Relaxed structures: HBr

The crystal structure of HBr was changed from Cmc21 to Fmmm or Imm2. The composition was held, and the atoms and the lattice relaxed within each structure's symmetry.

HBr (Cmc21), relaxed in r2SCAN+D3(BJ) (VASP) (doubtful):
{"group": "Cmc2_1", "cell": {"a": 6.2, "b": 5.243, "c": 5.403}, "sites": [["Br", "4a", 0, 0.2554, 0.4903], ["H", "4a", 0, 0.0593, 0.6797]]}

HBr (Cmc21), relaxed in rev-vdW-DF2 (Quantum ESPRESSO):
{"group": "Cmc2_1", "cell": {"a": 6.248, "b": 5.194, "c": 5.368}, "sites": [["Br", "4a", 0, 0.2568, 0.4882], ["H", "4a", 0, 0.0558, 0.6818]]}

HBr (Cmc21), relaxed in LDA (SIESTA):
{"group": "Cmc2_1", "cell": {"a": 5.827, "b": 4.998, "c": 4.927}, "sites": [["Br", "4a", 0, 0.2394, 0.4644], ["H", "4a", 0, 0.0079, 0.7056]]}

HBr (I4mm), unstable to distortion according to a learned potential, relaxed in r2SCAN+D3(BJ) (VASP) (doubtful):
{"group": "I4mm", "cell": {"a": 4.127, "c": 5.535}, "sites": [["Br", "2a", 0, 0, 0.9628], ["H", "2a", 0, 0, 0.7052]]}

HBr (I4mm), unstable to distortion according to a learned potential, relaxed in rev-vdW-DF2 (Quantum ESPRESSO):
{"group": "I4mm", "cell": {"a": 4.105, "c": 5.561}, "sites": [["Br", "2a", 0, 0, 0.9637], ["H", "2a", 0, 0, 0.7043]]}

HBr (I4mm), unstable to distortion according to a learned potential, relaxed in LDA (SIESTA):
{"group": "I4mm", "cell": {"a": 3.79, "c": 5.259}, "sites": [["Br", "2a", 0, 0, 0.9739], ["H", "2a", 0, 0, 0.6941]]}
